Relaxed structures: Mo2NiPt

Hydrostatic pressure was applied to Mo2NiPt. The atoms and the lattice relaxed at each pressure.

Mo2NiPt (Pmm2), relaxed in PBEsol:
{"group": "Pmm2", "cell": {"a": 2.676, "b": 4.336, "c": 4.797}, "sites": [["Mo", "1a", 0, 0, 0.8406], ["Mo", "1b", 0, 0.5, 0.1711], ["Ni", "1c", 0.5, 0, 0.3337], ["Pt", "1d", 0.5, 0.5, 0.6546]]}

Mo2NiPt (Pmm2), relaxed in r2SCAN+SOC:
{"group": "Pmm2", "cell": {"a": 2.687, "b": 4.354, "c": 4.828}, "sites": [["Mo", "1a", 0, 0, 0.8418], ["Mo", "1b", 0, 0.5, 0.1703], ["Ni", "1c", 0.5, 0, 0.3346], ["Pt", "1d", 0.5, 0.5, 0.6533]]}

Mo2NiPt (Pmm2), relaxed in HSE06:
{"group": "Pmm2", "cell": {"a": 2.669, "b": 4.327, "c": 4.83}, "sites": [["Mo", "1a", 0, 0, 0.844], ["Mo", "1b", 0, 0.5, 0.1687], ["Ni", "1c", 0.5, 0, 0.3367], ["Pt", "1d", 0.5, 0.5, 0.6506]]}

Mo2NiPt (Pmm2), at 2 GPa, relaxed in r2SCAN:
{"group": "Pmm2", "cell": {"a": 2.681, "b": 4.345, "c": 4.818}, "sites": [["Mo", "1a", 0, 0, 0.8421], ["Mo", "1b", 0, 0.5, 0.1703], ["Ni", "1c", 0.5, 0, 0.3345], ["Pt", "1d", 0.5, 0.5, 0.6531]]}

Mo2NiPt (Pmm2), at 2 GPa, relaxed in PBEsol:
{"group": "Pmm2", "cell": {"a": 2.67, "b": 4.326, "c": 4.785}, "sites": [["Mo", "1a", 0, 0, 0.8405], ["Mo", "1b", 0, 0.5, 0.1711], ["Ni", "1c", 0.5, 0, 0.3338], ["Pt", "1d", 0.5, 0.5, 0.6546]]}

Mo2NiPt (Pmm2), at 2 GPa, relaxed in r2SCAN+SOC:
{"group": "Pmm2", "cell": {"a": 2.681, "b": 4.344, "c": 4.816}, "sites": [["Mo", "1a", 0, 0, 0.8417], ["Mo", "1b", 0, 0.5, 0.1703], ["Ni", "1c", 0.5, 0, 0.3347], ["Pt", "1d", 0.5, 0.5, 0.6533]]}

Mo2NiPt (Pmm2), at 2 GPa, relaxed in HSE06:
{"group": "Pmm2", "cell": {"a": 2.662, "b": 4.318, "c": 4.818}, "sites": [["Mo", "1a", 0, 0, 0.8438], ["Mo", "1b", 0, 0.5, 0.1687], ["Ni", "1c", 0.5, 0, 0.3368], ["Pt", "1d", 0.5, 0.5, 0.6507]]}

Mo2NiPt (Pmm2), at 4 GPa, relaxed in r2SCAN:
{"group": "Pmm2", "cell": {"a": 2.675, "b": 4.335, "c": 4.806}, "sites": [["Mo", "1a", 0, 0, 0.842], ["Mo", "1b", 0, 0.5, 0.1702], ["Ni", "1c", 0.5, 0, 0.3346], ["Pt", "1d", 0.5, 0.5, 0.6531]]}

Mo2NiPt (Pmm2), at 4 GPa, relaxed in PBEsol:
{"group": "Pmm2", "cell": {"a": 2.664, "b": 4.317, "c": 4.774}, "sites": [["Mo", "1a", 0, 0, 0.8404], ["Mo", "1b", 0, 0.5, 0.1711], ["Ni", "1c", 0.5, 0, 0.3339], ["Pt", "1d", 0.5, 0.5, 0.6545]]}

Mo2NiPt (Pmm2), at 4 GPa, relaxed in r2SCAN+SOC:
{"group": "Pmm2", "cell": {"a": 2.675, "b": 4.335, "c": 4.804}, "sites": [["Mo", "1a", 0, 0, 0.8416], ["Mo", "1b", 0, 0.5, 0.1703], ["Ni", "1c", 0.5, 0, 0.3348], ["Pt", "1d", 0.5, 0.5, 0.6533]]}

Mo2NiPt (Pmm2), at 4 GPa, relaxed in HSE06:
{"group": "Pmm2", "cell": {"a": 2.656, "b": 4.309, "c": 4.806}, "sites": [["Mo", "1a", 0, 0, 0.8437], ["Mo", "1b", 0, 0.5, 0.1688], ["Ni", "1c", 0.5, 0, 0.3369], ["Pt", "1d", 0.5, 0.5, 0.6507]]}

Mo2NiPt (Pmm2), at 6 GPa, relaxed in r2SCAN:
{"group": "Pmm2", "cell": {"a": 2.669, "b": 4.326, "c": 4.795}, "sites": [["Mo", "1a", 0, 0, 0.8419], ["Mo", "1b", 0, 0.5, 0.1702], ["Ni", "1c", 0.5, 0, 0.3347], ["Pt", "1d", 0.5, 0.5, 0.6532]]}

Mo2NiPt (Pmm2), at 6 GPa, relaxed in PBEsol:
{"group": "Pmm2", "cell": {"a": 2.659, "b": 4.308, "c": 4.763}, "sites": [["Mo", "1a", 0, 0, 0.8404], ["Mo", "1b", 0, 0.5, 0.1711], ["Ni", "1c", 0.5, 0, 0.334], ["Pt", "1d", 0.5, 0.5, 0.6545]]}

Mo2NiPt (Pmm2), at 6 GPa, relaxed in r2SCAN+SOC:
{"group": "Pmm2", "cell": {"a": 2.669, "b": 4.326, "c": 4.792}, "sites": [["Mo", "1a", 0, 0, 0.8415], ["Mo", "1b", 0, 0.5, 0.1703], ["Ni", "1c", 0.5, 0, 0.3349], ["Pt", "1d", 0.5, 0.5, 0.6533]]}

Mo2NiPt (Pmm2), at 6 GPa, relaxed in HSE06:
{"group": "Pmm2", "cell": {"a": 2.651, "b": 4.3, "c": 4.795}, "sites": [["Mo", "1a", 0, 0, 0.8437], ["Mo", "1b", 0, 0.5, 0.1688], ["Ni", "1c", 0.5, 0, 0.337], ["Pt", "1d", 0.5, 0.5, 0.6506]]}
